Relaxed structures: Au

In pure Au, every Au atom was replaced by Pd, In or Pt. Each began in the structure of Au, and the atoms and the lattice relaxed within its symmetry.

Au (P63/mmc), relaxed in SG4 (VASP):
{"group": "P6_3/mmc", "cell": {"a": 2.858, "c": 4.793}, "sites": [["Au", "2c", "1/3", "2/3", 0.25]]}

Au (P63/mmc), relaxed in LDA (GPAW):
{"group": "P6_3/mmc", "cell": {"a": 2.855, "c": 4.79}, "sites": [["Au", "2c", "1/3", "2/3", 0.25]]}

Au (P63/mmc), relaxed in MS2 (VASP):
{"group": "P6_3/mmc", "cell": {"a": 2.855, "c": 4.798}, "sites": [["Au", "2c", "1/3", "2/3", 0.25]]}

Pd (P63/mmc), relaxed in SG4 (VASP):
{"group": "P6_3/mmc", "cell": {"a": 2.718, "c": 4.559}, "sites": [["Pd", "2c", "1/3", "2/3", 0.25]]}

Pd (P63/mmc), relaxed in MS2 (VASP):
{"group": "P6_3/mmc", "cell": {"a": 2.711, "c": 4.607}, "sites": [["Pd", "2c", "1/3", "2/3", 0.25]]}

In (Cmcm), relaxed in SG4 (VASP):
{"group": "Cmcm", "cell": {"a": 3.229, "b": 5.985, "c": 5.292}, "sites": [["In", "4c", 0, 0.1552, 0.75]]}

In (Cmcm), relaxed in LDA (GPAW):
{"group": "Cmcm", "cell": {"a": 3.177, "b": 5.924, "c": 5.21}, "sites": [["In", "4c", 0, 0.1528, 0.75]]}

In (Cmcm), relaxed in MS2 (VASP):
{"group": "Cmcm", "cell": {"a": 3.207, "b": 5.925, "c": 5.359}, "sites": [["In", "4c", 0, 0.155, 0.75]]}

Pt (Cmcm), relaxed in SG4 (VASP):
{"group": "Cmcm", "cell": {"a": 2.717, "b": 4.724, "c": 4.699}, "sites": [["Pt", "4c", 0, 0.1557, 0.75]]}

Pt (Cmcm), relaxed in LDA (GPAW):
{"group": "Cmcm", "cell": {"a": 2.695, "b": 4.692, "c": 4.683}, "sites": [["Pt", "4c", 0, 0.1528, 0.75]]}

Pt (Cmcm), relaxed in MS2 (VASP):
{"group": "Cmcm", "cell": {"a": 2.703, "b": 4.705, "c": 4.722}, "sites": [["Pt", "4c", 0, 0.149, 0.75]]}
